Computed properties of CoPt3SiGe3 (Pm)

CoPt3SiGe3 was built from CoNi3SiGe3 (Pm; itself made from NiGe by substitution) by replacing Ni by Pt.

Method
VASP relaxed the cell in PBEsol, with PBE PAW potentials (Si, Co, Ge_d, Pt), a 500 eV cutoff, Gaussian smearing of 0.1 eV. A copy was also relaxed with the machine-learned potential MACE-MPA-0.

Computing times, on virtual CPUs of a shared server
Method | k-points | One run
PBEsol (VASP) | 8×12×7 | 2.9 min on 6 CPUs
revTPSS (VASP) | 8×12×7 | 4.9 min on 12 CPUs
MACE-MPA-0 | n/a | under 1 s on 1 CPU
One run is the wall time to compute the 8-atom cell from scratch, at fixed geometry with those k-points, plus any analysis of its bands, orbitals and charges, which differs between methods.

The density of states is a broadened average over interpolated bands, and can be 20% or more from the value at the Fermi level itself. The properties listed below are for a state with no moment on Co.

Properties
Property | Method and value
Formation energy (eV/atom) | PBEsol gives −0.524, MACE-MPA-0 gives −0.477
Volume per atom (Å³) | PBEsol gives 14.94, MACE-MPA-0 gives 15.49
Bulk modulus (GPa) | MACE-MPA-0 gives 160
Density of states at E_F (states/eV per atom) | PBEsol gives 0.31

It has no band gap in PBEsol, and the states at the Fermi level are mainly Co d and Pt d.

Stability
At 0 K, MACE-MPA-0 finds no imaginary vibration in a supercell of 64 atoms.

Structure
data_CoPt3SiGe3
_symmetry_space_group_name_H-M 'Pm'
_symmetry_Int_Tables_number 6
_cell_length_a 5.506
_cell_length_b 3.587
_cell_length_c 6.053
_cell_angle_alpha 90
_cell_angle_beta 90.29
_cell_angle_gamma 90
loop_
_atom_site_label
_atom_site_fract_x
_atom_site_fract_y
_atom_site_fract_z
Si1 0.3275 0.5 0.0998
Co1 0.4975 0 0.2966
Pt1 0.4995 0.5 0.6895
Pt2 0.0149 0 0.1933
Pt3 0.0086 0.5 0.8175
Ge1 0.671 0 0.9312
Ge2 0.1897 0 0.5764
Ge3 0.7913 0.5 0.3957